Relaxed structures: La2Pd4Al3Si

One point defect at a time was put into La2Pd4Al3Si: Pd vacancy (site 1 of 3); Al-on-La antisite. The perfect cell has 30 atoms. Its lattice was held, and the atoms relaxed.

A neutral Pd vacancy (site 1 of 3) in La2Pd4Al3Si (P-4m2), 30-atom cell, relaxed in r2SCAN:
{"group": "C222", "cell": {"a": 6.201, "b": 18.602, "c": 10.077}, "sites": [["Al", "2c", 0, 0.5, 0.5], ["Al", "4h", 0, 0.1608, 0.5], ["Al", "4k", 0.25, 0.25, 0.1313], ["Al", "8l", 0.2271, 0.0817, 0.894], ["La", "4k", 0.25, 0.25, 0.7402], ["La", "8l", 0.2397, 0.4169, 0.2516], ["Pd", "2b", 0, 0.5, 0], ["Pd", "4g", 0, 0.1754, 0], ["Pd", "4g", 0, 0.3351, 0], ["Pd", "4k", 0.25, 0.25, 0.3848], ["Pd", "8l", 0.2469, 0.0809, 0.6332], ["Si", "2d", 0, 0, 0.5], ["Si", "4h", 0, 0.3378, 0.5]]}

A neutral Pd vacancy (site 1 of 3) in La2Pd4Al3Si (P-4m2), 30-atom cell, relaxed in PBEsol:
{"group": "C222", "cell": {"a": 6.138, "b": 18.415, "c": 10.025}, "sites": [["Al", "2c", 0, 0.5, 0.5], ["Al", "4h", 0, 0.1609, 0.5], ["Al", "4k", 0.25, 0.25, 0.134], ["Al", "8l", 0.2175, 0.0796, 0.8953], ["La", "4k", 0.25, 0.25, 0.7419], ["La", "8l", 0.2355, 0.4167, 0.2514], ["Pd", "2b", 0, 0.5, 0], ["Pd", "4g", 0, 0.1771, 0], ["Pd", "4g", 0, 0.3366, 0], ["Pd", "4k", 0.25, 0.25, 0.3852], ["Pd", "8l", 0.2465, 0.0808, 0.6343], ["Si", "2d", 0, 0, 0.5], ["Si", "4h", 0, 0.3376, 0.5]]}

A neutral Pd vacancy (site 1 of 3) in La2Pd4Al3Si (P-4m2), 30-atom cell, relaxed in r2SCAN+SOC:
{"group": "C222", "cell": {"a": 6.199, "b": 18.598, "c": 10.076}, "sites": [["Al", "2c", 0, 0.5, 0.5], ["Al", "4h", 0, 0.1607, 0.5], ["Al", "4k", 0.25, 0.25, 0.1314], ["Al", "8l", 0.2271, 0.0817, 0.8941], ["La", "4k", 0.25, 0.25, 0.7402], ["La", "8l", 0.2399, 0.417, 0.2515], ["Pd", "2b", 0, 0.5, 0], ["Pd", "4g", 0, 0.1755, 0], ["Pd", "4g", 0, 0.3351, 0], ["Pd", "4k", 0.25, 0.25, 0.385], ["Pd", "8l", 0.247, 0.0809, 0.6333], ["Si", "2d", 0, 0, 0.5], ["Si", "4h", 0, 0.3379, 0.5]]}

A neutral Al-on-La antisite in La2Pd4Al3Si (P-4m2), 30-atom cell, relaxed in r2SCAN:
30
Lattice="4.3844 4.3844 0 -8.7689 4.3844 0 0 0 10.0769" pbc="T T T"
Pd -4.384 4.384 0.049
Pd -2.192 6.577 0.04
Pd -2.175 2.154 0.075
Pd 2.175 2.231 0.075
Pd 0.049 4.361 0.067
Pd 4.335 4.408 0.067
Al -6.627 4.417 1.283
Al -2.142 4.351 1.283
Al 2.192 4.384 1.417
Al 0 2.192 1.515
La -4.39 2.215 2.58
La -4.379 6.554 2.58
Pd -6.59 4.36 3.818
Pd -2.178 4.409 3.818
Pd 2.192 4.384 3.924
Al 2.112 2.148 5.02
Al -2.112 2.237 5.02
Si -4.384 4.384 5.049
Si -8.741 4.384 5.08
Si -0.028 4.385 5.08
Al -2.192 6.577 5.079
Pd -4.357 2.212 6.289
Pd 0 2.192 6.304
Pd -4.412 6.557 6.289
La 2.192 4.384 7.5
La -6.563 4.366 7.555
La -2.206 4.403 7.555
Al 0 2.192 8.773
Al -4.402 6.598 8.869
Al 0.017 6.556 8.869

A neutral Al-on-La antisite in La2Pd4Al3Si (P-4m2), 30-atom cell, relaxed in PBEsol:
30
Lattice="4.3405 4.3405 0 -8.6811 4.3405 0 0 0 10.025" pbc="T T T"
Pd -4.341 4.341 0.039
Pd -2.17 6.511 0.03
Pd -0.035 0.027 0.065
Pd -2.148 2.144 0.072
Pd 2.148 2.197 0.072
Pd 0.035 4.314 0.065
Al -2.141 4.326 1.29
Al -6.54 4.355 1.29
Al 2.17 4.341 1.392
Al 0 2.17 1.624
La -4.343 2.191 2.564
La -4.338 6.49 2.564
Pd -6.54 4.327 3.795
Pd -2.142 4.354 3.795
Pd 2.17 4.341 3.871
Al 2.094 2.143 4.993
Al -2.094 2.198 4.993
Si -4.341 4.341 5.009
Al -2.17 6.511 5.045
Si -8.668 4.337 5.059
Si -0.013 4.344 5.059
Pd -4.311 2.194 6.256
Pd 0 2.17 6.283
Pd -4.37 6.487 6.256
La -6.499 4.322 7.506
La 2.17 4.341 7.468
La -2.182 4.359 7.506
Al 0 2.17 8.733
Al -4.36 6.532 8.803
Al 0.019 6.49 8.803

A neutral Al-on-La antisite in La2Pd4Al3Si (P-4m2), 30-atom cell, relaxed in r2SCAN+SOC:
30
Lattice="4.3835 4.3835 0 -8.767 4.3835 0 0 0 10.0764" pbc="T T T"
Pd -4.384 4.383 0.048
Pd -2.192 6.575 0.04
Pd -2.175 2.154 0.076
Pd 2.175 2.229 0.076
Pd 0.049 4.36 0.067
Pd 4.335 4.407 0.067
Al -6.625 4.415 1.283
Al -2.142 4.352 1.283
Al 2.192 4.383 1.417
Al 0 2.192 1.514
La -4.389 2.213 2.58
La -4.378 6.554 2.58
Pd -6.587 4.359 3.818
Pd -2.18 4.408 3.818
Pd 2.192 4.383 3.924
Al 2.109 2.147 5.019
Al -2.109 2.237 5.019
Si -8.738 4.384 5.079
Si -4.384 4.383 5.05
Si -0.029 4.383 5.079
Al -2.192 6.575 5.079
Pd -4.355 2.21 6.288
Pd 0 2.192 6.305
Pd -4.412 6.557 6.288
La 2.192 4.383 7.5
La -6.561 4.364 7.555
La -2.206 4.403 7.555
Al 0 2.192 8.773
Al -4.4 6.596 8.868
Al 0.017 6.554 8.868
